Relaxed structures: Ti5Mo5Ge3Si3

In Ti5Mo5Ge3Si3, one Ti atom in 10 (next to 2 Ge, 2 Mo, 3 Si and 4 Ti) was replaced by Mn, Zr or Hf. All runs used one cell of 32 atoms, in which the atoms and the lattice relaxed.

Ti5Mo5Ge3Si3 (Cm), relaxed in HSE06:
{"group": "Cm", "cell": {"a": 9.068, "b": 9.045, "c": 7.336, "beta": 127.73}, "sites": [["Ge", "2a", 0.1311, 0, 0.9909], ["Ge", "4b", 0.4979, 0.2508, 0.5009], ["Mo", "2a", 0.0215, 0.5, 0.7105], ["Mo", "4b", 0.1482, 0.1654, 0.3018], ["Mo", "4b", 0.2506, 0.2525, 0.9983], ["Si", "2a", 0.3702, 0.5, 0.0017], ["Si", "4b", 0.0016, 0.3671, 0.0056], ["Ti", "2a", 0.1924, 0, 0.6899], ["Ti", "2a", 0.3123, 0.5, 0.2998], ["Ti", "2a", 0.4874, 0, 0.3082], ["Ti", "4b", 0.3443, 0.3331, 0.6929]]}

Ti5Mo5Ge3Si3 (Cm), relaxed in HSE12s:
{"group": "Cm", "cell": {"a": 9.057, "b": 9.027, "c": 7.32, "beta": 127.75}, "sites": [["Ge", "2a", 0.1309, 0, 0.9908], ["Ge", "4b", 0.4977, 0.2507, 0.5008], ["Mo", "2a", 0.022, 0.5, 0.7111], ["Mo", "4b", 0.1482, 0.1654, 0.302], ["Mo", "4b", 0.2505, 0.2526, 0.998], ["Si", "2a", 0.3705, 0.5, 0.0019], ["Si", "4b", 0.0017, 0.3672, 0.0058], ["Ti", "2a", 0.1926, 0, 0.6897], ["Ti", "2a", 0.3124, 0.5, 0.2996], ["Ti", "2a", 0.4872, 0, 0.3082], ["Ti", "4b", 0.3441, 0.3328, 0.6928]]}

Mn substituting for Ti (next to 2 Ge, 2 Mo, 3 Si and 4 Ti) in Ti5Mo5Ge3Si3 (Cm), 1 in 10, spin-polarized, relaxed in r2SCAN:
32
Lattice="0.0223 4.5511 -5.8076 0.0223 -4.5511 -5.8076 -9.0941 0 0.035" pbc="T T T"
Ti -6 0 -9.856
Ti -2.994 0 -9.812
Ge -6.769 -2.258 -8.673
Ge -6.769 2.258 -8.673
Ti -4.482 -1.514 -7.565
Ti -7.69 0 -7.558
Ti -4.482 1.514 -7.565
Ti -9.044 -3.012 -7.542
Mo -1.51 0 -7.494
Ti -9.044 3.012 -7.542
Ge -5.74 0 -5.858
Si -4.522 -3.354 -5.771
Mo -6.816 -2.298 -5.786
Mo -2.271 -2.261 -5.813
Si 0.014 -1.196 -5.757
Si 0.014 1.196 -5.757
Mo -6.816 2.298 -5.786
Mo -2.271 2.261 -5.813
Si -4.522 3.354 -5.771
Si -3.293 0 -5.723
Mo -4.529 -1.512 -4.064
Mo -4.529 1.512 -4.064
Mo -9.064 -3.069 -4.031
Ti -7.534 0 -4.003
Mn -1.374 0 -3.998
Mo -9.064 3.069 -4.031
Ge -2.24 -2.251 -2.91
Ge -2.24 2.251 -2.91
Ti -3.157 0 -1.792
Mo -6.049 0 -1.672
Ge -1.238 0 -0.066
Si -7.907 0 0.023

Mn substituting for Ti (next to 2 Ge, 2 Mo, 3 Si and 4 Ti) in Ti5Mo5Ge3Si3 (Cm), 1 in 10, spin-polarized, relaxed in PBEsol:
32
Lattice="0.0135 4.5296 -5.7522 0.0135 -4.5296 -5.7522 -9.0358 0 0.0211" pbc="T T T"
Ti -5.978 0 -9.766
Ti -2.99 0 -9.717
Ge -6.74 -2.247 -8.59
Ge -6.74 2.247 -8.59
Ti -9.007 -3.003 -7.483
Ti -4.459 -1.505 -7.498
Ti -7.653 0 -7.494
Ti -4.459 1.505 -7.498
Ti -9.007 3.003 -7.483
Mo -1.497 0 -7.44
Mo -2.259 -2.249 -5.756
Ge -5.72 0 -5.806
Mo -2.259 2.249 -5.756
Si -4.497 -3.335 -5.727
Mo -6.78 -2.285 -5.726
Si -0.001 -1.193 -5.691
Si -3.269 0 -5.673
Si -0.001 1.193 -5.691
Mo -6.78 2.285 -5.726
Si -4.497 3.335 -5.727
Mo -9.007 -3.067 -3.999
Mo -4.511 -1.501 -4.022
Ti -7.51 0 -3.96
Mn -1.398 0 -4.017
Mo -4.511 1.501 -4.022
Mo -9.007 3.067 -3.999
Ge -2.225 -2.228 -2.902
Ge -2.225 2.228 -2.902
Ti -3.124 0 -1.806
Mo -6.002 0 -1.679
Ge -1.239 0 -0.067
Si -7.849 0 0.002

Mn substituting for Ti (next to 2 Ge, 2 Mo, 3 Si and 4 Ti) in Ti5Mo5Ge3Si3 (Cm), 1 in 10, spin-polarized, relaxed in HSE06:
32
Lattice="0.0278 4.5337 -5.7912 0.0278 -4.5337 -5.7912 -9.0641 0 0.0436" pbc="T T T"
Ti -5.962 0 -9.816
Ti -2.978 0 -9.779
Ge -6.735 -2.251 -8.649
Ge -6.735 2.251 -8.649
Ti -9 -2.997 -7.512
Ti -4.464 -1.507 -7.548
Ti -7.666 0 -7.545
Mo -1.507 0 -7.466
Ti -4.464 1.507 -7.548
Ti -9 2.997 -7.512
Mo -6.788 -2.29 -5.778
Mo -2.263 -2.258 -5.811
Ge -5.719 0 -5.84
Mo -6.788 2.29 -5.778
Mo -2.263 2.258 -5.811
Si -4.506 -3.336 -5.745
Si 0.028 -1.196 -5.745
Si -3.282 0 -5.705
Si 0.028 1.196 -5.745
Si -4.506 3.336 -5.745
Mo -9.032 -3.056 -4.005
Mo -4.506 -1.506 -4.045
Ti -7.495 0 -3.989
Mo -4.506 1.506 -4.045
Mo -9.032 3.056 -4.005
Mn -1.356 0 -3.942
Ge -2.231 -2.255 -2.889
Ge -2.231 2.255 -2.889
Ti -3.159 0 -1.768
Mo -6.032 0 -1.665
Ge -1.232 0 -0.062
Si -7.876 0 0.036

Mn substituting for Ti (next to 2 Ge, 2 Mo, 3 Si and 4 Ti) in Ti5Mo5Ge3Si3 (Cm), 1 in 10, spin-polarized, relaxed in HSE12s:
32
Lattice="0.0321 4.528 -5.7839 0.0321 -4.528 -5.7839 -9.0581 0 0.0504" pbc="T T T"
Si -7.809 0 -11.523
Ti -5.952 0 -9.8
Ti -2.966 0 -9.769
Ge -6.724 -2.25 -8.636
Ge -6.724 2.25 -8.636
Ti -8.984 -2.99 -7.495
Ti -4.456 -1.508 -7.535
Ti -7.658 0 -7.537
Ti -4.456 1.508 -7.535
Ti -8.984 2.99 -7.495
Mo -1.503 0 -7.449
Mo -6.779 -2.288 -5.769
Mo -2.258 -2.255 -5.808
Ge -5.71 0 -5.831
Mo -6.779 2.288 -5.769
Mo -2.258 2.255 -5.808
Si -4.5 -3.332 -5.731
Si -9.02 -1.196 -5.693
Si -3.281 0 -5.698
Si -9.02 1.196 -5.693
Si -4.5 3.332 -5.731
Mo -9.023 -3.049 -3.993
Mo -4.499 -1.502 -4.037
Ti -7.483 0 -3.984
Mo -4.499 1.502 -4.037
Mo -9.023 3.049 -3.993
Mn -1.346 0 -3.921
Ge -2.229 -2.261 -2.877
Ge -2.229 2.261 -2.877
Ti -3.165 0 -1.754
Mo -6.029 0 -1.653
Ge -1.228 0 -0.061

Zr substituting for Ti (next to 2 Ge, 2 Mo, 3 Si and 4 Ti) in Ti5Mo5Ge3Si3 (Cm), 1 in 10, relaxed in r2SCAN:
32
Lattice="0.0333 4.5555 -5.8637 0.0333 -4.5555 -5.8637 -9.1346 0 0.0526" pbc="T T T"
Si -7.872 0 -11.668
Ti -5.998 0 -9.939
Ti -2.984 0 -9.919
Ge -6.782 -2.273 -8.76
Ge -6.782 2.273 -8.76
Ge -2.232 -2.241 -8.728
Ge -2.232 2.241 -8.728
Ti -7.686 0 -7.651
Ti -9.059 -3.03 -7.6
Ti -4.527 -1.529 -7.633
Ti -4.527 1.529 -7.633
Ti -9.059 3.03 -7.6
Mo -1.462 0 -7.536
Mo -2.264 -2.26 -5.878
Ge -5.777 0 -5.892
Si -3.37 0 -5.876
Mo -2.264 2.26 -5.878
Si -4.527 -3.346 -5.797
Mo -6.821 -2.308 -5.836
Si -9.06 -1.219 -5.809
Si -9.06 1.219 -5.809
Mo -6.821 2.308 -5.836
Si -4.527 3.346 -5.797
Mo -9.092 -3.046 -4.052
Mo -4.524 -1.504 -4.077
Zr -1.462 0 -4.069
Mo -4.524 1.504 -4.077
Mo -9.092 3.046 -4.052
Ti -7.553 0 -4.029
Mo -6.074 0 -1.657
Ti -3.182 0 -1.749
Ge -1.227 0 -0.045

Zr substituting for Ti (next to 2 Ge, 2 Mo, 3 Si and 4 Ti) in Ti5Mo5Ge3Si3 (Cm), 1 in 10, relaxed in PBEsol:
32
Lattice="0.0333 4.535 -5.8195 0.0333 -4.535 -5.8195 -9.0824 0 0.0524" pbc="T T T"
Si -7.821 0 -11.582
Ti -5.961 0 -9.857
Ti -2.964 0 -9.844
Ge -6.746 -2.263 -8.692
Ge -2.222 -2.231 -8.661
Ge -2.222 2.231 -8.661
Ge -6.746 2.263 -8.692
Ti -4.502 -1.52 -7.574
Ti -7.643 0 -7.598
Ti -4.502 1.52 -7.574
Ti -9.008 -3.019 -7.543
Mo -1.448 0 -7.49
Ti -9.008 3.019 -7.543
Ge -5.751 0 -5.851
Si -4.498 -3.327 -5.754
Mo -6.779 -2.298 -5.789
Mo -2.248 -2.248 -5.828
Si -9.007 -1.217 -5.766
Si -3.344 0 -5.832
Si -9.007 1.217 -5.766
Mo -2.248 2.248 -5.828
Mo -6.779 2.298 -5.789
Si -4.498 3.327 -5.754
Mo -9.046 -3.039 -4.019
Mo -4.501 -1.489 -4.042
Ti -7.509 0 -3.998
Zr -1.449 0 -4.031
Mo -4.501 1.489 -4.042
Mo -9.046 3.039 -4.019
Mo -6.034 0 -1.654
Ti -3.167 0 -1.745
Ge -1.228 0 -0.051

Zr substituting for Ti (next to 2 Ge, 2 Mo, 3 Si and 4 Ti) in Ti5Mo5Ge3Si3 (Cm), 1 in 10, relaxed in HSE06:
32
Lattice="0.0344 4.5311 -5.8393 0.0344 -4.5311 -5.8393 -9.0999 0 0.0543" pbc="T T T"
Si -7.84 0 -11.611
Ti -5.964 0 -9.892
Ti -2.973 0 -9.872
Ge -2.219 -2.23 -8.692
Ge -2.219 2.23 -8.692
Ti -9.022 -3.016 -7.572
Ti -4.507 -1.518 -7.609
Ti -7.665 0 -7.627
Ti -4.507 1.518 -7.609
Ti -9.022 3.016 -7.572
Mo -1.46 0 -7.503
Mo -2.255 -2.249 -5.864
Ge -5.757 0 -5.866
Mo -2.255 2.249 -5.864
Si -4.507 -3.321 -5.77
Mo -6.795 -2.295 -5.821
Si -9.023 -1.219 -5.778
Si -3.358 0 -5.846
Si -9.023 1.219 -5.778
Mo -6.795 2.295 -5.821
Si -4.507 3.321 -5.77
Zr -1.452 0 -4.053
Mo -9.055 -3.029 -4.019
Mo -4.504 -1.499 -4.048
Ti -7.524 0 -4.007
Mo -4.504 1.499 -4.048
Mo -9.055 3.029 -4.019
Ge -6.787 -2.269 -2.883
Ge -6.787 2.269 -2.883
Ti -3.177 0 -1.746
Mo -6.055 0 -1.648
Ge -1.224 0 -0.042

Zr substituting for Ti (next to 2 Ge, 2 Mo, 3 Si and 4 Ti) in Ti5Mo5Ge3Si3 (Cm), 1 in 10, relaxed in HSE12s:
32
Lattice="0.0353 4.5222 -5.8258 0.0353 -4.5222 -5.8258 -9.0896 0 0.0557" pbc="T T T"
Si -7.831 0 -11.581
Ti -5.958 0 -9.869
Ti -2.966 0 -9.85
Ge -2.214 -2.225 -8.673
Ge -2.214 2.225 -8.673
Ti -9.009 -3.007 -7.553
Ti -4.5 -1.518 -7.592
Ti -7.658 0 -7.61
Ti -4.5 1.518 -7.592
Ti -9.009 3.007 -7.553
Mo -1.459 0 -7.481
Mo -2.252 -2.245 -5.85
Ge -5.748 0 -5.853
Mo -2.252 2.245 -5.85
Si -4.501 -3.316 -5.754
Mo -6.786 -2.291 -5.807
Si -9.011 -1.216 -5.762
Si -3.355 0 -5.831
Si -9.011 1.216 -5.762
Mo -6.786 2.291 -5.807
Si -4.501 3.316 -5.754
Mo -9.044 -3.023 -4.007
Mo -4.499 -1.496 -4.038
Ti -7.514 0 -3.997
Zr -1.452 0 -4.044
Mo -4.499 1.496 -4.038
Mo -9.044 3.023 -4.007
Ge -6.778 -2.264 -2.876
Ge -6.778 2.264 -2.876
Ti -3.176 0 -1.741
Mo -6.049 0 -1.64
Ge -1.221 0 -0.042

Hf substituting for Ti (next to 2 Ge, 2 Mo, 3 Si and 4 Ti) in Ti5Mo5Ge3Si3 (Cm), 1 in 10, relaxed in r2SCAN:
32
Lattice="0.0324 4.551 -5.86 0.0324 -4.551 -5.86 -9.1269 0 0.0512" pbc="T T T"
Si -7.868 0 -11.664
Ti -5.995 0 -9.933
Ti -2.983 0 -9.91
Ge -6.777 -2.271 -8.754
Ge -6.777 2.271 -8.754
Ge -2.23 -2.248 -8.73
Ge -2.23 2.248 -8.73
Ti -9.058 -3.032 -7.603
Ti -4.52 -1.526 -7.627
Ti -7.68 0 -7.643
Ti -4.52 1.526 -7.627
Ti -9.058 3.032 -7.603
Mo -1.463 0 -7.538
Mo -2.263 -2.256 -5.871
Ge -5.771 0 -5.887
Si -3.361 0 -5.866
Mo -2.263 2.256 -5.871
Si -4.524 -3.342 -5.794
Mo -6.818 -2.304 -5.832
Si -9.058 -1.217 -5.806
Si -9.058 1.217 -5.806
Mo -6.818 2.304 -5.832
Si -4.524 3.342 -5.794
Mo -9.085 -3.043 -4.05
Mo -4.519 -1.5 -4.074
Hf -1.454 0 -4.065
Mo -4.519 1.5 -4.074
Mo -9.085 3.043 -4.05
Ti -7.557 0 -4.027
Ti -3.175 0 -1.751
Mo -6.068 0 -1.656
Ge -1.227 0 -0.043

Hf substituting for Ti (next to 2 Ge, 2 Mo, 3 Si and 4 Ti) in Ti5Mo5Ge3Si3 (Cm), 1 in 10, relaxed in PBEsol:
32
Lattice="0.0326 4.5309 -5.8173 0.0326 -4.5309 -5.8173 -9.0757 0 0.0514" pbc="T T T"
Si -7.817 0 -11.581
Ti -5.959 0 -9.854
Ti -2.964 0 -9.838
Ge -6.741 -2.262 -8.688
Ge -2.221 -2.236 -8.664
Ge -2.221 2.236 -8.664
Ge -6.741 2.262 -8.688
Ti -4.496 -1.517 -7.57
Ti -7.638 0 -7.593
Ti -4.496 1.517 -7.57
Ti -9.008 -3.02 -7.547
Mo -1.449 0 -7.493
Ti -9.008 3.02 -7.547
Si -4.496 -3.324 -5.752
Mo -6.777 -2.295 -5.786
Mo -2.247 -2.245 -5.823
Si -9.006 -1.216 -5.765
Ge -5.745 0 -5.847
Si -3.335 0 -5.824
Si -9.006 1.216 -5.765
Mo -2.247 2.245 -5.823
Mo -6.777 2.295 -5.786
Si -4.496 3.324 -5.752
Mo -9.04 -3.036 -4.018
Mo -4.497 -1.486 -4.04
Ti -7.513 0 -3.998
Hf -1.439 0 -4.026
Mo -4.497 1.486 -4.04
Mo -9.04 3.036 -4.018
Mo -6.029 0 -1.654
Ti -3.16 0 -1.746
Ge -1.228 0 -0.049

Hf substituting for Ti (next to 2 Ge, 2 Mo, 3 Si and 4 Ti) in Ti5Mo5Ge3Si3 (Cm), 1 in 10, relaxed in HSE06:
32
Lattice="0.0343 4.5279 -5.8372 0.0343 -4.5279 -5.8372 -9.0939 0 0.0541" pbc="T T T"
Si -7.836 0 -11.609
Ti -5.961 0 -9.888
Ti -2.971 0 -9.867
Ge -2.217 -2.234 -8.694
Ge -2.217 2.234 -8.694
Ti -9.02 -3.017 -7.575
Ti -4.501 -1.516 -7.605
Ti -7.659 0 -7.621
Ti -4.501 1.516 -7.605
Ti -9.02 3.017 -7.575
Mo -1.46 0 -7.506
Mo -2.253 -2.247 -5.86
Ge -5.751 0 -5.862
Mo -2.253 2.247 -5.86
Si -4.504 -3.319 -5.768
Mo -6.792 -2.293 -5.818
Si -9.021 -1.218 -5.777
Si -3.35 0 -5.839
Si -9.021 1.218 -5.777
Mo -6.792 2.293 -5.818
Si -4.504 3.319 -5.768
Mo -9.05 -3.027 -4.017
Mo -4.5 -1.495 -4.046
Ti -7.527 0 -4.006
Hf -1.443 0 -4.046
Mo -4.5 1.495 -4.046
Mo -9.05 3.027 -4.017
Ge -6.782 -2.267 -2.882
Ge -6.782 2.267 -2.882
Ti -3.173 0 -1.747
Mo -6.05 0 -1.647
Ge -1.224 0 -0.041

Hf substituting for Ti (next to 2 Ge, 2 Mo, 3 Si and 4 Ti) in Ti5Mo5Ge3Si3 (Cm), 1 in 10, relaxed in HSE12s:
32
Lattice="0.0353 4.5192 -5.824 0.0353 -4.5192 -5.824 -9.0837 0 0.0556" pbc="T T T"
Si -7.826 0 -11.58
Ti -5.954 0 -9.866
Ti -2.964 0 -9.845
Ge -2.212 -2.228 -8.675
Ge -2.212 2.228 -8.675
Ti -9.007 -3.008 -7.556
Ti -4.494 -1.516 -7.588
Ti -7.653 0 -7.605
Ti -4.494 1.516 -7.588
Ti -9.007 3.008 -7.556
Mo -1.459 0 -7.484
Si -4.499 -3.313 -5.752
Mo -6.783 -2.289 -5.805
Mo -2.25 -2.243 -5.847
Si -9.008 -1.215 -5.761
Ge -5.743 0 -5.849
Si -3.348 0 -5.825
Si -9.008 1.215 -5.761
Mo -2.25 2.243 -5.847
Mo -6.783 2.289 -5.805
Si -4.499 3.313 -5.752
Mo -9.038 -3.021 -4.005
Mo -4.494 -1.492 -4.036
Ti -7.517 0 -3.996
Hf -1.443 0 -4.038
Mo -4.494 1.492 -4.036
Mo -9.038 3.021 -4.005
Ge -6.773 -2.262 -2.875
Ge -6.773 2.262 -2.875
Ti -3.171 0 -1.742
Mo -6.044 0 -1.64
Ge -1.221 0 -0.041
